Computed properties of Co6TiSiGe5 (P6mm)

The starting structure is that of TiCo6Ge6 (P6/mmm), with 1/6 of the Ge replaced by Si in one ordered arrangement.

Method
We optimised the atoms and lattice with plane-wave PBEsol in VASP, keeping the symmetry. For comparison we relaxed it with the machine-learned potential MACE-MPA-0.

Computing times, on virtual CPUs of a shared server
Method | k-points | One run
PBEsol (VASP) | 8×8×5 | 4.3 min on 8 CPUs
MACE-MPA-0 | n/a | under 1 s on 1 CPU
One run is the wall time to compute the 13-atom cell from scratch, at fixed geometry with those k-points, plus any analysis of its bands, orbitals and charges, which differs between methods.

A machine-learned potential finds that this structure, once disturbed, distorts and gains at least 8 meV per atom. The density of states is a broadened average over interpolated bands, and can be 20% or more from the value at the Fermi level itself. The spins were started parallel, and another order may lie lower.

Structure
data_Co6TiSiGe5
_symmetry_space_group_name_H-M 'P6mm'
_symmetry_Int_Tables_number 183
_cell_length_a 4.924
_cell_length_b 4.924
_cell_length_c 7.618
_cell_angle_alpha 90
_cell_angle_beta 90
_cell_angle_gamma 120
loop_
_atom_site_label
_atom_site_fract_x
_atom_site_fract_y
_atom_site_fract_z
Si1 0 0 0.3293
Ti1 0 0 0.9985
Co1 0 0.5 0.752
Co2 0 0.5 0.2507
Ge1 0.3333 0.6667 0.001
Ge2 0.3333 0.6667 0.5006
Ge3 0 0 0.6606

Properties
Property | PBEsol | MACE-MPA-0
Formation energy (eV/atom) | −0.406 | −0.312
Spin moment per atom (μB) | 0.02 | n/a
Volume per atom (Å³) | 12.30 | 12.94
Bulk modulus (GPa) | n/a | 191
Density of states within 0.4 eV of E_F (states/eV per atom) | 0.75 | n/a

It has no band gap in PBEsol, and the states at the Fermi level are mainly Co d and Ti d.

Stability
At 0 K, MACE-MPA-0 finds it unstable, with imaginary vibration at the zone centre (down to 82i cm⁻¹).